Computed properties of LaCoO2S (Pmm2)

LaCoO2S was built from BiCoO2S (Pmm2; itself made from BiCoO3 by substitution) by replacing Bi by La.

How was it computed?
The geometry is from rev-vdW-DF2 (VASP, 520 eV cutoff) under symmetry constraints. Single-point runs followed with LDA+U (GPAW; U = 3.3 eV on Co 3d).

Computing times, on virtual CPUs of a shared server
Method | k-points | One run
rev-vdW-DF2 (VASP) | 10×8×7 | not given
LDA+U (GPAW) | 10×8×7 | 10 min on 2 CPUs
One run is the wall time to compute the 5-atom cell from scratch, at fixed geometry with those k-points, plus any analysis of its bands, orbitals and charges, which differs between methods.

An atom moved by 1.0 Å as the cell relaxed, so its bonds may not be those that it was built with. The cell's proportions changed by 48% as it relaxed. A machine-learned potential finds that this structure, once disturbed, distorts and gains at least 15 meV per atom. The density of states is a broadened average over interpolated bands, and can be 20% or more from the value at the Fermi level itself. The formation energy's elemental references include the S8 molecule. The spins were started parallel, and another order may lie lower.

Where are the atoms?
data_LaCoO2S
_symmetry_space_group_name_H-M 'Pmm2'
_symmetry_Int_Tables_number 25
_cell_length_a 3.411
_cell_length_b 3.695
_cell_length_c 5.889
_cell_angle_alpha 90
_cell_angle_beta 90
_cell_angle_gamma 90
loop_
_atom_site_label
_atom_site_fract_x
_atom_site_fract_y
_atom_site_fract_z
O1 0.5 0.5 0.9184
O2 0.5 0 0.1965
S1 0 0.5 0.4914
Co1 0.5 0.5 0.2621
La1 0 0 0.9031

What does the calculation predict?
Property | rev-vdW-DF2 | LDA+U
Formation energy (eV/atom) | −1.970 | n/a
Spin moment per atom (μB) | 0.05 | 0.42
Volume per atom (Å³) | 14.84 | n/a
Density of states at E_F (states/eV per atom) | 0.61 | 0.24

It has no band gap in rev-vdW-DF2, and the states at the Fermi level are mainly Co d.